Relaxed structures: TeSe3O

In TeSe3O, one Se atom in 18 (site 4 of 6) was replaced by As, I or Bi. All runs used one cell of 30 atoms, in which the atoms and the lattice relaxed.

TeSe3O (P1), relaxed in r2SCAN:
30
Lattice="-5.0357 6.3352 -0.0206 -8.2123 -6.2023 0.0898 3.1118 -2.2011 10.0078" pbc="T T T"
O -2.91 -1.241 0.038
O -11.742 -1.153 0.084
O -7.326 -1.197 0.061
Se -7.326 1.996 0.643
Se -2.91 1.952 0.62
Se -6.707 -4.295 0.687
Se -0.834 -0.688 2.348
Se -9.666 -0.6 2.394
Se -5.25 -0.644 2.371
Se -8.492 -3.479 3.625
Se -4.076 -3.524 3.602
Se -4.696 2.767 3.558
Se -3.917 0.547 3.828
Se -7.713 -5.7 3.895
Se -8.333 0.591 3.851
Se -1.109 -3.074 5.37
Se -9.941 -2.985 5.416
Se -5.525 -3.029 5.393
Se -4.097 -2.265 7.1
Se 0.319 -2.31 7.077
Se -8.512 -2.221 7.123
Te -3.842 -4.588 8.548
Te -4.462 1.703 8.505
Te -8.258 -4.544 8.572
O -2.021 -4.373 8.806
O -6.437 -4.329 8.829
O -2.64 1.918 8.763
Te -5.704 -2.089 9.988
Te -1.288 -2.133 9.965
Te -10.12 -2.044 10.011

TeSe3O (P1), relaxed in r2SCAN+rVV10:
30
Lattice="-4.8704 6.2111 0.0348 -8.0019 -6.1269 0.0864 2.9751 -2.0993 9.608" pbc="T T T"
O -2.779 -1.259 0.061
O -11.361 -1.203 0.142
O -7.07 -1.231 0.102
Se -2.784 1.908 0.63
Se -6.495 -4.247 0.676
Se -7.074 1.936 0.671
Se -5.146 -0.679 2.35
Se -0.855 -0.707 2.309
Se -9.437 -0.651 2.39
Se -8.301 -3.421 3.435
Se -4.011 -3.449 3.394
Se -4.59 2.734 3.389
Se -3.83 0.53 3.826
Se -7.541 -5.625 3.872
Se -8.12 0.558 3.866
Se -1.202 -2.9 5.114
Se -5.493 -2.872 5.154
Se -9.784 -2.844 5.194
Se -4.025 -2.102 6.834
Se 0.266 -2.13 6.794
Se -8.315 -2.074 6.875
Te -8.06 -4.515 8.231
Te -3.769 -4.543 8.191
Te -4.349 1.64 8.185
O -1.93 -4.275 8.456
O -6.22 -4.247 8.497
O -2.509 1.908 8.451
Te -1.327 -2.091 9.532
Te -1.907 4.092 9.526
Te -5.618 -2.063 9.572

As substituting for Se (site 4 of 6) in TeSe3O (P1), 1 in 18, relaxed in r2SCAN:
30
Lattice="-4.9755 6.2665 -0.1692 -8.1968 -6.193 0.1063 3.1922 -2.3297 9.8237" pbc="T T T"
O -7.305 -1.291 0.023
O -11.768 -1.259 0.058
Se -7.188 1.845 0.386
Se -2.868 1.898 0.457
As -6.589 -4.311 0.91
Se -9.719 -0.615 2.145
Se -5.217 -0.676 2.229
Se -0.846 -0.626 2.372
Se -8.438 -3.355 3.435
Se -4.669 2.746 3.358
Se -3.964 -3.51 3.503
Se -8.346 0.47 3.642
Se -3.941 0.53 3.726
Se -7.673 -5.572 3.866
Se -5.441 -2.974 5.25
Se -1.129 -3.043 5.341
Se -9.897 -2.92 5.253
Se -8.434 -2.261 6.979
Se 0.385 -2.337 6.998
Se -4.108 -2.084 6.992
Te -4.205 1.266 8.238
O -2.372 1.541 8.261
Te -8.191 -4.744 8.363
Te -3.633 -5.1 8.631
O -1.82 -4.63 8.742
O -6.328 -4.384 8.662
Te -5.614 -2.423 9.386
Te -1.119 -2.427 9.557
O 0.404 -3.665 9.839
Te -5.024 -8.443 9.91

As substituting for Se (site 4 of 6) in TeSe3O (P1), 1 in 18, relaxed in PBEsol:
30
Lattice="-4.5769 6.0966 -0.0951 -7.8405 -6.2593 0.2168 2.8326 -2.2465 9.3144" pbc="T T T"
O -2.507 -1.457 0.075
O -11.069 -1.512 0.224
O -6.746 -1.381 0.178
Se -2.626 1.745 0.544
Se -6.699 1.644 0.596
As -6.357 -4.373 1.127
Se -9.172 -0.832 2.357
Se -4.928 -0.794 2.415
Se -0.815 -0.696 2.412
Se -8.091 -3.342 3.127
Se -4.349 2.73 3.07
Se -3.931 -3.403 3.213
Se -7.802 0.455 3.739
Se -3.613 0.564 3.778
Se -7.269 -5.535 3.863
Se -1.346 -2.796 4.924
Se -9.712 -2.872 5.009
Se -5.521 -2.814 4.954
Se 0.231 -2.351 6.641
Se -8.12 -2.368 6.712
Se -4.029 -2.156 6.7
O -2.21 1.203 7.686
Te -4.118 1.015 7.827
Te -0.124 1.319 7.782
Te -3.714 -5.138 8.213
O -1.806 -4.716 8.409
O -5.992 -4.518 8.392
Te -5.548 -2.525 9.094
Te -1.313 -2.545 9.154
Te 2.679 -2.168 9.284

As substituting for Se (site 4 of 6) in TeSe3O (P1), 1 in 18, relaxed in r2SCAN+rVV10:
30
Lattice="-4.814 6.173 -0.0988 -8.0171 -6.1678 0.1133 3.0417 -2.2303 9.5078" pbc="T T T"
O -2.671 -1.359 0.03
O -11.448 -1.316 0.115
O -7.059 -1.309 0.071
Se -6.965 1.789 0.48
Se -2.763 1.865 0.502
As -6.453 -4.287 0.945
Se -9.47 -0.703 2.216
Se -5.089 -0.729 2.268
Se -0.862 -0.655 2.365
Se -4.559 2.709 3.238
Se -3.925 -3.475 3.341
Se -8.273 -3.338 3.253
Se -8.106 0.442 3.695
Se -3.839 0.52 3.767
Se -7.523 -5.539 3.86
Se -5.428 -2.89 5.074
Se -1.213 -2.906 5.123
Se -9.781 -2.845 5.075
Se -8.28 -2.179 6.765
Se 0.326 -2.182 6.755
Se -4.041 -2.009 6.779
Te -4.146 1.242 7.995
O -2.289 1.489 7.972
Te -0.054 1.466 7.971
Te -3.623 -5.006 8.317
O -6.18 -4.316 8.43
O -1.792 -4.561 8.455
Te -5.567 -2.384 9.155
Te -1.176 -2.368 9.268
Te -5.034 -8.316 9.6

I substituting for Se (site 4 of 6) in TeSe3O (P1), 1 in 18, spin-polarized, relaxed in r2SCAN:
30
Lattice="-4.7068 6.2603 -0.0464 -8.1397 -6.4747 0.3243 2.814 -2.2994 10.653" pbc="T T T"
Te -4.348 0.351 0.109
Te -8.592 0.161 0.287
Se -7.157 2.163 0.688
Se -2.822 2.114 0.822
I -6.584 -4.399 1.043
Se -0.909 -0.989 2.312
Se -5.188 -0.66 2.393
Se -9.209 -1.253 3.053
Se -3.823 0.309 3.969
Se -4.582 2.552 3.997
Se -7.662 -6.386 4.125
Se -4.108 -3.953 4.13
Se -8.439 -4.102 4.189
Se -8.028 0.1 4.464
Se -1.685 2.798 5.735
Se -5.596 -3.403 5.869
Se -1.292 -3.273 5.873
Se -4.2 -2.517 7.556
Se 0.112 -2.421 7.567
Se -8.406 -2.821 7.729
Te -4.666 1.625 9.13
Te -3.942 -4.579 9.151
Te -8.106 -4.954 9.31
O -2.039 -4.429 9.379
O -6.287 -4.81 9.537
O -2.665 1.908 9.567
Te -2.152 3.62 10.43
O -0.008 -3.281 10.605
O -8.5 -3.665 10.747
O -4.156 -3.403 10.651

I substituting for Se (site 4 of 6) in TeSe3O (P1), 1 in 18, spin-polarized, relaxed in PBEsol (doubtful: it relaxed to a cell whose proportions differ from the given one's by over 8%):
30
Lattice="-4.4281 6.2451 0.129 -7.7949 -6.5542 0.1555 2.6318 -2.0135 9.7985" pbc="T T T"
Te -8.176 -0.032 0.279
Se -6.619 1.93 0.643
Se -2.558 1.91 0.778
I -6.287 -4.519 0.858
Se -0.862 -0.935 2.439
Se -4.905 -0.814 2.442
Se -8.885 -1.152 2.955
Se -3.958 -3.797 3.573
Se -4.366 2.607 3.575
Se -8.151 -3.906 3.703
Se -3.606 0.371 3.948
Se -7.34 -6.184 3.971
Se -7.662 0.268 4.307
Se -5.588 -3.109 5.221
Se -1.476 -2.984 5.202
Se -1.897 3.233 5.334
Se 0.042 -2.086 6.846
Se -4.089 -2.228 6.875
Se -8.126 -2.502 7.099
Te -3.885 -4.467 8.245
Te -4.365 1.776 8.351
Te -7.851 -4.809 8.482
O -5.941 -4.685 8.564
O -1.9 -4.25 8.588
O -2.311 2.064 8.856
O 0.119 -3.205 9.786
Te -2.041 3.851 9.802
O -3.971 -3.355 9.864
Te -1.52 -1.895 9.852
O -7.986 -3.567 10.019

I substituting for Se (site 4 of 6) in TeSe3O (P1), 1 in 18, spin-polarized, relaxed in r2SCAN+rVV10:
30
Lattice="-4.5699 6.1633 0.0604 -7.9676 -6.418 0.2365 2.7093 -2.103 10.1558" pbc="T T T"
Te -4.236 0.267 0.1
Te -8.381 0.108 0.274
Se -6.894 2.08 0.701
Se -2.693 2.04 0.832
I -6.437 -4.33 0.974
Se -0.917 -0.973 2.342
Se -5.048 -0.773 2.389
Se -9.066 -1.249 2.961
Se -4.028 -3.879 3.819
Se -4.491 2.486 3.777
Se -8.308 -3.995 3.946
Se -3.742 0.248 3.999
Se -7.535 -6.282 4.084
Se -7.882 0.09 4.407
Se -5.566 -3.202 5.49
Se -1.384 -3.081 5.485
Se -1.771 2.966 5.534
Se -4.148 -2.264 7.143
Se 0.046 -2.148 7.137
Se -8.267 -2.536 7.375
Te -3.909 -4.418 8.626
Te -4.53 1.709 8.676
Te -7.959 -4.764 8.837
O -1.983 -4.252 8.906
O -6.115 -4.621 9.025
O -2.513 2.006 9.138
O 0.033 -3.138 10.104
Te -2.108 3.722 10.062
O -4.069 -3.264 10.164
O -8.268 -3.509 10.327

Bi substituting for Se (site 4 of 6) in TeSe3O (P1), 1 in 18, relaxed in r2SCAN:
30
Lattice="-4.9032 6.2267 -0.0966 -8.3004 -6.3221 0.1684 3.0651 -2.2664 9.8492" pbc="T T T"
Te -0.068 0.065 0.136
O -11.776 -1.398 0.172
Se -7.261 1.732 0.395
Se -2.798 1.854 0.523
Bi -6.4 -4.318 1.347
Se -9.798 -0.672 2.189
Se -5.281 -0.718 2.175
Se -0.805 -0.698 2.503
Se -4.624 2.623 3.461
Se -8.672 -3.452 3.566
Se -4.077 -3.598 3.665
Se -8.413 0.335 3.779
Se -3.983 0.362 3.754
Se -7.852 -5.637 4.075
Se -5.676 -2.988 5.299
Se -10.2 -2.982 5.38
Se -1.113 -3 5.362
Se 0.393 -2.267 7.026
Se -8.712 -2.371 7.101
Se -4.332 -2.142 7.051
Te -4.254 1.255 8.327
Te -0.129 1.533 8.288
O -2.401 1.448 8.41
Te -3.674 -5.103 8.568
O -1.889 -4.531 8.636
O -6.535 -4.424 8.682
Te -5.791 -2.544 9.366
Te -1.18 -2.365 9.591
O -4.309 -3.78 9.893
O 0.285 -3.664 9.876

Bi substituting for Se (site 4 of 6) in TeSe3O (P1), 1 in 18, relaxed in PBEsol:
30
Lattice="-4.5104 6.1209 0.0057 -7.8784 -6.4029 0.1901 2.7481 -2.1291 9.4142" pbc="T T T"
Te -0.152 0.02 0.048
O -2.583 -1.543 0.097
O -10.947 -1.604 0.268
Se -6.677 1.568 0.556
Se -2.578 1.721 0.605
Bi -6.16 -4.384 1.332
Se -9.132 -0.85 2.374
Se -4.993 -0.802 2.374
Se -0.798 -0.729 2.481
Se -8.237 -3.42 3.265
Se -4.366 2.683 3.281
Se -3.983 -3.516 3.45
Se -3.696 0.45 3.832
Se -7.842 0.35 3.938
Se -7.403 -5.634 3.96
Se -2.02 3.437 4.972
Se -5.688 -2.843 5.069
Se -1.34 -2.782 5.058
Se 0.257 -2.205 6.727
Se -8.264 -2.403 6.825
Se -4.202 -2.032 6.753
Te -0.163 1.502 7.921
Te -4.154 1.179 7.977
O -2.203 1.347 7.996
Te -3.716 -5.092 8.076
O -1.829 -4.635 8.131
O -6.033 -4.497 8.428
Te -5.541 -2.558 9.131
Te -1.353 -2.364 9.274
O -3.919 -3.69 9.508

Bi substituting for Se (site 4 of 6) in TeSe3O (P1), 1 in 18, relaxed in r2SCAN+rVV10:
30
Lattice="-4.7281 6.1396 -0.0406 -8.0862 -6.297 0.1568 2.9288 -2.1715 9.5754" pbc="T T T"
O -2.692 -1.429 0.049
Te -0.103 0.065 0.107
O -11.389 -1.434 0.182
Se -6.983 1.68 0.47
Se -2.724 1.828 0.567
Bi -6.268 -4.284 1.35
Se -9.482 -0.767 2.246
Se -5.142 -0.767 2.231
Se -0.82 -0.715 2.469
Se -8.458 -3.419 3.361
Se -4.533 2.612 3.367
Se -3.969 -3.577 3.54
Se -3.871 0.377 3.797
Se -8.143 0.285 3.857
Se -7.656 -5.598 4.021
Se -5.606 -2.902 5.141
Se -1.958 3.385 5.058
Se -1.21 -2.86 5.203
Se 0.344 -2.122 6.827
Se -4.232 -2.021 6.849
Se -8.488 -2.301 6.878
Te -0.153 1.547 8.03
Te -4.179 1.251 8.103
O -2.297 1.442 8.169
Te -3.64 -5.061 8.254
O -1.829 -4.538 8.311
O -6.307 -4.378 8.467
Te -5.657 -2.516 9.161
Te -1.238 -2.296 9.361
O -4.121 -3.698 9.622
